Relaxed structures: Zr2TiSn2Se10

In Zr2TiSn2Se10, one Sn atom in 6 (site 1 of 2) was replaced by Al, In or Sb. All runs used one cell of 45 atoms, in which the atoms and the lattice relaxed.

Zr2TiSn2Se10 (P3m1), relaxed in r2SCAN+D3(BJ):
{"group": "P3m1", "cell": {"a": 3.76, "c": 30.813}, "sites": [["Se", "1b", "1/3", "2/3", 0.0472], ["Se", "1b", "1/3", "2/3", 0.2517], ["Se", "1b", "1/3", "2/3", 0.4537], ["Se", "1b", "1/3", "2/3", 0.6546], ["Se", "1b", "1/3", "2/3", 0.8451], ["Se", "1c", "2/3", "1/3", 0.1482], ["Se", "1c", "2/3", "1/3", 0.3512], ["Se", "1c", "2/3", "1/3", 0.5522], ["Se", "1c", "2/3", "1/3", 0.7524], ["Se", "1c", "2/3", "1/3", 0.9437], ["Sn", "1a", 0, 0, 0.2], ["Sn", "1a", 0, 0, 0.9954], ["Ti", "1a", 0, 0, 0.7987], ["Zr", "1a", 0, 0, 0.4025], ["Zr", "1a", 0, 0, 0.6034]]}

Zr2TiSn2Se10 (P3m1), relaxed in rVV10:
{"group": "P3m1", "cell": {"a": 3.822, "c": 30.639}, "sites": [["Se", "1b", "1/3", "2/3", 0.0495], ["Se", "1b", "1/3", "2/3", 0.2528], ["Se", "1b", "1/3", "2/3", 0.4542], ["Se", "1b", "1/3", "2/3", 0.6557], ["Se", "1b", "1/3", "2/3", 0.8467], ["Se", "1c", "2/3", "1/3", 0.1455], ["Se", "1c", "2/3", "1/3", 0.3498], ["Se", "1c", "2/3", "1/3", 0.5514], ["Se", "1c", "2/3", "1/3", 0.7522], ["Se", "1c", "2/3", "1/3", 0.9422], ["Sn", "1a", 0, 0, 0.1992], ["Sn", "1a", 0, 0, 0.9958], ["Ti", "1a", 0, 0, 0.7993], ["Zr", "1a", 0, 0, 0.4021], ["Zr", "1a", 0, 0, 0.6035]]}

Al substituting for Sn (site 1 of 2) in Zr2TiSn2Se10 (P3m1), 1 in 6, relaxed in r2SCAN+D3(BJ):
{"group": "P31m", "cell": {"a": 6.497, "c": 30.25}, "sites": [["Al", "1a", 0, 0, 0.9927], ["Se", "3c", 0, 0.3194, 0.9423], ["Se", "3c", 0, 0.3333, 0.3496], ["Se", "3c", 0, 0.3333, 0.5538], ["Se", "3c", 0, 0.3334, 0.1432], ["Se", "3c", 0, 0.3335, 0.7563], ["Se", "3c", 0, 0.6667, 0.4542], ["Se", "3c", 0, 0.6667, 0.6584], ["Se", "3c", 0, 0.6667, 0.2489], ["Se", "3c", 0, 0.667, 0.8504], ["Se", "3c", 0, 0.6815, 0.0431], ["Sn", "1a", 0, 0, 0.1958], ["Sn", "2b", "1/3", "2/3", 0.1959], ["Sn", "2b", "1/3", "2/3", 0.993], ["Ti", "1a", 0, 0, 0.8032], ["Ti", "2b", "1/3", "2/3", 0.8033], ["Zr", "1a", 0, 0, 0.4018], ["Zr", "1a", 0, 0, 0.6059], ["Zr", "2b", "1/3", "2/3", 0.4018], ["Zr", "2b", "1/3", "2/3", 0.6059]]}

Al substituting for Sn (site 1 of 2) in Zr2TiSn2Se10 (P3m1), 1 in 6, relaxed in rVV10:
{"group": "P31m", "cell": {"a": 6.604, "c": 30.198}, "sites": [["Al", "1a", 0, 0, 0.9946], ["Se", "3c", 0, 0.3161, 0.0464], ["Se", "3c", 0, 0.3329, 0.8512], ["Se", "3c", 0, 0.3329, 0.25], ["Se", "3c", 0, 0.3333, 0.6586], ["Se", "3c", 0, 0.3334, 0.4544], ["Se", "3c", 0, 0.6662, 0.1408], ["Se", "3c", 0, 0.6663, 0.7554], ["Se", "3c", 0, 0.6667, 0.5525], ["Se", "3c", 0, 0.6667, 0.3482], ["Se", "3c", 0, 0.6834, 0.9428], ["Sn", "1a", 0, 0, 0.1951], ["Sn", "2b", "1/3", "2/3", 0.1953], ["Sn", "2b", "1/3", "2/3", 0.9948], ["Ti", "1a", 0, 0, 0.8029], ["Ti", "2b", "1/3", "2/3", 0.8031], ["Zr", "1a", 0, 0, 0.4012], ["Zr", "1a", 0, 0, 0.6054], ["Zr", "2b", "1/3", "2/3", 0.4012], ["Zr", "2b", "1/3", "2/3", 0.6054]]}

In substituting for Sn (site 1 of 2) in Zr2TiSn2Se10 (P3m1), 1 in 6, relaxed in r2SCAN+D3(BJ):
{"group": "P31m", "cell": {"a": 6.511, "c": 30.596}, "sites": [["In", "1a", 0, 0, 0.9932], ["Se", "3c", 0, 0.3326, 0.147], ["Se", "3c", 0, 0.3331, 0.7539], ["Se", "3c", 0, 0.3333, 0.3514], ["Se", "3c", 0, 0.3333, 0.5534], ["Se", "3c", 0, 0.337, 0.94], ["Se", "3c", 0, 0.6602, 0.0452], ["Se", "3c", 0, 0.6661, 0.2513], ["Se", "3c", 0, 0.6664, 0.8468], ["Se", "3c", 0, 0.6667, 0.4546], ["Se", "3c", 0, 0.6667, 0.6566], ["Sn", "1a", 0, 0, 0.1992], ["Sn", "2b", "1/3", "2/3", 0.1989], ["Sn", "2b", "1/3", "2/3", 0.9924], ["Ti", "1a", 0, 0, 0.8006], ["Ti", "2b", "1/3", "2/3", 0.8002], ["Zr", "1a", 0, 0, 0.4029], ["Zr", "1a", 0, 0, 0.6049], ["Zr", "2b", "1/3", "2/3", 0.4029], ["Zr", "2b", "1/3", "2/3", 0.6049]]}

In substituting for Sn (site 1 of 2) in Zr2TiSn2Se10 (P3m1), 1 in 6, relaxed in rVV10:
{"group": "P31m", "cell": {"a": 6.623, "c": 30.402}, "sites": [["In", "1a", 0, 0, 0.0054], ["Se", "3c", 0, 0.3321, 0.856], ["Se", "3c", 0, 0.333, 0.2464], ["Se", "3c", 0, 0.3333, 0.6503], ["Se", "3c", 0, 0.3333, 0.4477], ["Se", "3c", 0, 0.3361, 0.0604], ["Se", "3c", 0, 0.6615, 0.9517], ["Se", "3c", 0, 0.6657, 0.7478], ["Se", "3c", 0, 0.6662, 0.1515], ["Se", "3c", 0, 0.6666, 0.5452], ["Se", "3c", 0, 0.6667, 0.3426], ["Sn", "1a", 0, 0, 0.8017], ["Sn", "2b", "1/3", "2/3", 0.0062], ["Sn", "2b", "1/3", "2/3", 0.8022], ["Ti", "1a", 0, 0, 0.1988], ["Ti", "2b", "1/3", "2/3", 0.1994], ["Zr", "1a", 0, 0, 0.3953], ["Zr", "1a", 0, 0, 0.5978], ["Zr", "2b", "1/3", "2/3", 0.3953], ["Zr", "2b", "1/3", "2/3", 0.5979]]}

Sb substituting for Sn (site 1 of 2) in Zr2TiSn2Se10 (P3m1), 1 in 6, relaxed in r2SCAN+D3(BJ):
{"group": "P31m", "cell": {"a": 6.517, "c": 30.826}, "sites": [["Sb", "1a", 0, 0, 0.0047], ["Se", "3c", 0, 0.3319, 0.2481], ["Se", "3c", 0, 0.3331, 0.8512], ["Se", "3c", 0, 0.3333, 0.6484], ["Se", "3c", 0, 0.3334, 0.4479], ["Se", "3c", 0, 0.3392, 0.0572], ["Se", "3c", 0, 0.6603, 0.9524], ["Se", "3c", 0, 0.6652, 0.1555], ["Se", "3c", 0, 0.6664, 0.7477], ["Se", "3c", 0, 0.6667, 0.546], ["Se", "3c", 0, 0.6667, 0.3456], ["Sn", "1a", 0, 0, 0.7993], ["Sn", "2b", "1/3", "2/3", 0.0049], ["Sn", "2b", "1/3", "2/3", 0.7995], ["Ti", "1a", 0, 0, 0.1996], ["Ti", "2b", "1/3", "2/3", 0.203], ["Zr", "1a", 0, 0, 0.3968], ["Zr", "1a", 0, 0, 0.5972], ["Zr", "2b", "1/3", "2/3", 0.3967], ["Zr", "2b", "1/3", "2/3", 0.5972]]}

Sb substituting for Sn (site 1 of 2) in Zr2TiSn2Se10 (P3m1), 1 in 6, relaxed in rVV10:
{"group": "P31m", "cell": {"a": 6.626, "c": 30.682}, "sites": [["Sb", "1a", 0, 0, 0.9963], ["Se", "3c", 0, 0.3332, 0.6554], ["Se", "3c", 0, 0.3334, 0.4543], ["Se", "3c", 0, 0.3338, 0.2531], ["Se", "3c", 0, 0.3355, 0.846], ["Se", "3c", 0, 0.3399, 0.0503], ["Se", "3c", 0, 0.6613, 0.9416], ["Se", "3c", 0, 0.6665, 0.5514], ["Se", "3c", 0, 0.6667, 0.3502], ["Se", "3c", 0, 0.6668, 0.1459], ["Se", "3c", 0, 0.6684, 0.7518], ["Sn", "1a", 0, 0, 0.1997], ["Sn", "2b", "1/3", "2/3", 0.1996], ["Sn", "2b", "1/3", "2/3", 0.9957], ["Ti", "1a", 0, 0, 0.8037], ["Ti", "2b", "1/3", "2/3", 0.7963], ["Zr", "1a", 0, 0, 0.4023], ["Zr", "1a", 0, 0, 0.6033], ["Zr", "2b", "1/3", "2/3", 0.4022], ["Zr", "2b", "1/3", "2/3", 0.6034]]}

Sb substituting for Sn (site 1 of 2) in Zr2TiSn2Se10 (P3m1), 1 in 6, relaxed in r2SCAN+rVV10:
{"group": "P31m", "cell": {"a": 6.522, "c": 30.911}, "sites": [["Sb", "1a", 0, 0, 0.9954], ["Se", "3c", 0, 0.3321, 0.7521], ["Se", "3c", 0, 0.3333, 0.1488], ["Se", "3c", 0, 0.3333, 0.3516], ["Se", "3c", 0, 0.3334, 0.5521], ["Se", "3c", 0, 0.3392, 0.943], ["Se", "3c", 0, 0.6604, 0.0477], ["Se", "3c", 0, 0.6654, 0.8445], ["Se", "3c", 0, 0.6665, 0.2521], ["Se", "3c", 0, 0.6667, 0.4538], ["Se", "3c", 0, 0.6667, 0.6543], ["Sn", "1a", 0, 0, 0.2006], ["Sn", "2b", "1/3", "2/3", 0.2005], ["Sn", "2b", "1/3", "2/3", 0.9953], ["Ti", "1a", 0, 0, 0.8001], ["Ti", "2b", "1/3", "2/3", 0.7973], ["Zr", "1a", 0, 0, 0.4027], ["Zr", "1a", 0, 0, 0.6032], ["Zr", "2b", "1/3", "2/3", 0.4027], ["Zr", "2b", "1/3", "2/3", 0.6032]]}
